Relaxed structures: LuBa2Cu3O6

Films of LuBa2Cu3O6 with (101) faces were cut to different thicknesses. Each has the bulk's composition, and bare surfaces. The in-plane lattice was held at the bulk's, and all atoms relaxed.

The (101) surface of LuBa2Cu3O6 (P4/mmm), 3.6 Å film, relaxed in r2SCAN:
12
Lattice="12.526 0 0 0 3.823 0 0 0 15.7668" pbc="T T F"
O 5.571 1.912 6.722
Ba 10.762 1.912 6.685
Cu 5.53 0 6.751
O 12.177 0 7.045
O 8.613 0 7.135
Cu 1.18 0 7.883
Lu 7.443 1.912 7.883
O 6.273 0 8.632
O 2.709 0 8.722
Cu 9.356 0 9.016
O 9.315 1.912 9.045
Ba 4.124 1.912 9.082

The (101) surface of LuBa2Cu3O6 (P4/mmm), 3.6 Å film, relaxed in PBEsol:
12
Lattice="12.3993 0 0 0 3.8052 0 0 0 15.7668" pbc="T T F"
O 5.496 1.903 6.725
Ba 10.643 1.903 6.707
Cu 5.479 0 6.763
O 12.054 0 7.032
O 8.527 0 7.12
Cu 1.168 0 7.883
Lu 7.367 1.903 7.883
O 6.208 0 8.647
O 2.681 0 8.735
Cu 9.256 0 9.004
O 9.238 1.903 9.041
Ba 4.091 1.903 9.06

The (101) surface of LuBa2Cu3O6 (P4/mmm), 7.2 Å film, relaxed in r2SCAN:
24
Lattice="12.526 0 0 0 3.823 0 0 0 19.3884" pbc="T T F"
Ba 10.578 1.912 6.71
O 5.308 1.912 6.802
Cu 4.778 0 6.864
O 8.53 0 7.234
Cu 1.239 0 7.637
O 11.953 0 7.67
O 3.01 0 7.848
Lu 7.121 1.912 7.989
O 6.058 0 8.68
Cu 9.299 0 8.984
O 9.304 1.912 9.067
Ba 3.896 1.912 9.281
Ba 12.169 1.912 10.108
O 6.761 1.912 10.322
Cu 6.766 0 10.405
O 10.007 0 10.708
Lu 8.944 1.912 11.4
O 0.529 0 11.541
O 4.112 0 11.718
Cu 2.3 0 11.752
O 7.535 0 12.154
Cu 11.287 0 12.525
O 10.757 1.912 12.586
Ba 5.487 1.912 12.678

The (101) surface of LuBa2Cu3O6 (P4/mmm), 7.2 Å film, relaxed in PBEsol:
24
Lattice="12.3993 0 0 0 3.8052 0 0 0 19.3884" pbc="T T F"
Ba 10.449 1.903 6.736
O 5.231 1.903 6.821
Cu 4.712 0 6.897
O 8.437 0 7.238
Cu 1.207 0 7.664
O 11.805 0 7.676
O 2.968 0 7.883
Lu 7.047 1.903 8
O 5.971 0 8.679
Cu 9.202 0 8.99
O 9.227 1.903 9.079
Ba 3.864 1.903 9.291
Ba 12.039 1.903 10.097
O 6.676 1.903 10.309
Cu 6.7 0 10.398
O 9.931 0 10.71
Lu 8.856 1.903 11.388
O 0.535 0 11.505
Cu 2.296 0 11.724
O 4.098 0 11.713
O 7.466 0 12.15
Cu 11.19 0 12.492
O 10.672 1.903 12.568
Ba 5.453 1.903 12.653

The (101) surface of LuBa2Cu3O6 (P4/mmm), 10.9 Å film, relaxed in r2SCAN:
36
Lattice="12.526 0 0 0 3.823 0 0 0 23.01" pbc="T T F"
O 5.38 1.912 6.71
Cu 4.876 0 6.788
Ba 10.627 1.912 6.837
O 8.624 0 7.308
O 2.991 0 7.646
Cu 1.212 0 7.692
O 11.935 0 7.943
Lu 7.161 1.912 7.975
O 6.04 0 8.504
Cu 9.298 0 9.108
Ba 3.868 1.912 9.113
O 9.3 1.912 9.158
O 6.687 1.912 10.231
Ba 12.049 1.912 10.234
Cu 6.516 0 10.331
O 9.892 0 10.921
O 4.141 0 11.302
Cu 2.359 0 11.505
Lu 8.622 1.912 11.505
O 0.578 0 11.708
O 7.353 0 12.089
Cu 10.728 0 12.679
Ba 5.196 1.912 12.775
O 10.558 1.912 12.779
Cu 7.946 0 13.902
Ba 0.851 1.912 13.897
O 7.944 1.912 13.852
O 11.204 0 14.506
Lu 10.083 1.912 15.035
O 5.31 0 15.067
Cu 3.506 0 15.318
O 1.728 0 15.364
O 8.62 0 15.702
Cu 12.369 0 16.222
Ba 6.618 1.912 16.173
O 11.865 1.912 16.3

The (101) surface of LuBa2Cu3O6 (P4/mmm), 10.9 Å film, relaxed in PBEsol:
36
Lattice="12.3993 0 0 0 3.8052 0 0 0 23.01" pbc="T T F"
O 5.283 1.903 6.742
Cu 4.78 0 6.822
Ba 10.497 1.903 6.871
O 8.528 0 7.312
Cu 1.181 0 7.731
O 2.95 0 7.697
O 11.787 0 7.966
Lu 7.079 1.903 7.993
O 5.957 0 8.515
Cu 9.192 0 9.115
Ba 3.835 1.903 9.147
O 9.21 1.903 9.166
O 6.603 1.903 10.233
Ba 11.91 1.903 10.241
Cu 6.436 0 10.34
O 9.801 0 10.918
O 4.114 0 11.311
Cu 2.335 0 11.505
Lu 8.535 1.903 11.505
O 0.557 0 11.699
O 7.269 0 12.091
Cu 10.634 0 12.67
Ba 5.161 1.903 12.769
O 10.467 1.903 12.777
O 7.86 1.903 13.844
Cu 7.879 0 13.895
Ba 0.835 1.903 13.863
O 11.113 0 14.495
O 5.283 0 15.044
Lu 9.991 1.903 15.017
O 1.721 0 15.313
Cu 3.49 0 15.279
O 8.542 0 15.698
Ba 6.573 1.903 16.139
Cu 12.29 0 16.188
O 11.787 1.903 16.268
